Relaxed structures: Co

Films of Co with (0001) faces were cut to different thicknesses. Each has the bulk's composition, and bare surfaces. The in-plane lattice was held at the bulk's, and all atoms relaxed.

The (0001) surface of Co (P63/mmc), 6.0 Å film, spin-polarized, relaxed in PBEsol (VASP):
3
Lattice="2.4518 0 0 -1.2259 2.1233 0 0 0 16.968" pbc="T T F"
Co 0 1.416 6.537
Co 1.226 0.708 8.484
Co 0 1.416 10.431

The (0001) surface of Co (P63/mmc), 6.0 Å film, spin-polarized, relaxed in LDA (our DFT code):
3
Lattice="2.4294 0 0 -1.2147 2.1039 0 0 0 16.968" pbc="T T F"
Co 0 1.403 6.558
Co 1.215 0.701 8.484
Co 0 1.403 10.41

The (0001) surface of Co (P63/mmc), 6.0 Å film, spin-polarized, relaxed in r2SCAN (our DFT code):
3
Lattice="2.4725 0 0 -1.2363 2.1413 0 0 0 16.968" pbc="T T F"
Co 0 1.428 6.511
Co 1.236 0.714 8.484
Co 0 1.428 10.457

The (0001) surface of Co (P63/mmc), 9.9 Å film, spin-polarized, relaxed in PBEsol (VASP):
5
Lattice="2.4518 0 0 -1.2259 2.1233 0 0 0 20.936" pbc="T T F"
Co 0 1.416 6.548
Co 1.226 0.708 8.473
Co 0 1.416 10.468
Co 1.226 0.708 12.463
Co 0 1.416 14.388

The (0001) surface of Co (P63/mmc), 9.9 Å film, spin-polarized, relaxed in LDA (our DFT code):
5
Lattice="2.4294 0 0 -1.2147 2.1039 0 0 0 20.936" pbc="T T F"
Co 0 1.403 6.591
Co 1.215 0.701 8.497
Co 0 1.403 10.468
Co 1.215 0.701 12.439
Co 0 1.403 14.345

The (0001) surface of Co (P63/mmc), 9.9 Å film, spin-polarized, relaxed in r2SCAN (our DFT code):
5
Lattice="2.4725 0 0 -1.2363 2.1413 0 0 0 20.936" pbc="T T F"
Co 0 1.428 6.488
Co 1.236 0.714 8.431
Co 0 1.428 10.468
Co 1.236 0.714 12.505
Co 0 1.428 14.448

The (0001) surface of Co (P63/mmc), 13.9 Å film, spin-polarized, relaxed in PBEsol (VASP):
7
Lattice="2.4518 0 0 -1.2259 2.1233 0 0 0 24.9039" pbc="T T F"
Co 0 1.416 6.549
Co 1.226 0.708 8.474
Co 0 1.416 10.481
Co 1.226 0.708 12.452
Co 0 1.416 14.423
Co 1.226 0.708 16.43
Co 0 1.416 18.355

The (0001) surface of Co (P63/mmc), 13.9 Å film, spin-polarized, relaxed in LDA (our DFT code):
7
Lattice="2.4294 0 0 -1.2147 2.1039 0 0 0 24.9039" pbc="T T F"
Co 0 1.403 6.612
Co 1.215 0.701 8.517
Co 0 1.403 10.502
Co 1.215 0.701 12.452
Co 0 1.403 14.402
Co 1.215 0.701 16.387
Co 0 1.403 18.292

The (0001) surface of Co (P63/mmc), 13.9 Å film, spin-polarized, relaxed in r2SCAN (our DFT code):
7
Lattice="2.4725 0 0 -1.2363 2.1413 0 0 0 24.9039" pbc="T T F"
Co 0 1.428 6.463
Co 1.236 0.714 8.395
Co 0 1.428 10.448
Co 1.236 0.714 12.452
Co 0 1.428 14.456
Co 1.236 0.714 16.509
Co 0 1.428 18.441

The (0001) surface of Co (P63/mmc), 17.9 Å film, spin-polarized, relaxed in PBEsol (VASP):
9
Lattice="2.4518 0 0 -1.2259 2.1233 0 0 0 28.8719" pbc="T T F"
Co 0 1.416 6.546
Co 1.226 0.708 8.47
Co 0 1.416 10.483
Co 1.226 0.708 12.451
Co 0 1.416 14.436
Co 1.226 0.708 16.421
Co 0 1.416 18.389
Co 1.226 0.708 20.402
Co 0 1.416 22.326

The (0001) surface of Co (P63/mmc), 17.9 Å film, spin-polarized, relaxed in LDA (our DFT code):
9
Lattice="2.4294 0 0 -1.2147 2.1039 0 0 0 28.8719" pbc="T T F"
Co 0 1.403 6.634
Co 1.215 0.701 8.539
Co 0 1.403 10.525
Co 1.215 0.701 12.473
Co 0 1.403 14.436
Co 1.215 0.701 16.399
Co 0 1.403 18.346
Co 1.215 0.701 20.333
Co 0 1.403 22.238

The (0001) surface of Co (P63/mmc), 17.9 Å film, spin-polarized, relaxed in r2SCAN (our DFT code):
9
Lattice="2.4725 0 0 -1.2363 2.1413 0 0 0 28.8719" pbc="T T F"
Co 0 1.428 6.431
Co 1.236 0.714 8.361
Co 0 1.428 10.423
Co 1.236 0.714 12.41
Co 0 1.428 14.436
Co 1.236 0.714 16.462
Co 0 1.428 18.449
Co 1.236 0.714 20.511
Co 0 1.428 22.441
